Computed properties of Au3InGa2Sb2 (Pmm2)

Au3InGa2Sb2 was built from Ag3In3Sb2 (Pmm2; itself made from Ag3Sn by substitution) by replacing Ag by Au, then replacing 66.7% of the In by Ga in an ordered pattern.

Structure relaxed by PBE in the program VASP. Relaxed separately: the machine-learned potential PET-OMAD-S.

Computing times, on virtual CPUs of a shared server
Method | k-points | One run
PBE (VASP) | 7×4×7 | 4.6 min on 1 CPU
PET-OMAD-S | n/a | under 1 s on 1 CPU
One run is the wall time to compute the 8-atom cell from scratch, at fixed geometry with those k-points, plus any analysis of its bands, orbitals and charges, which differs between methods.

The density of states is a broadened average over interpolated bands, and can be 20% or more from the value at the Fermi level itself.

Orthorhombic, Pmm2 (No. 25), with a = 4.696 Å, b = 8.365 Å, c = 5.045 Å
Au 1b (0, 1/2, 0.213), 2h (1/2, 0.317, 0.992)
In 1c (1/2, 0, 0.154)
Ga 2g (0, 0.250, 0.828)
Sb 1a (0, 0, 0.490), 1d (1/2, 1/2, 0.504)

Property | PBE | PET-OMAD-S
Formation energy (eV/atom) | −0.057 | −0.038
Volume per atom (Å³) | 24.77 | 23.20
Density of states within 0.4 eV of E_F (states/eV per atom) | 0.38 | n/a

It has no band gap in PBE.

At 0 K, PET-OMAD-S finds a vibration that is very soft or unstable.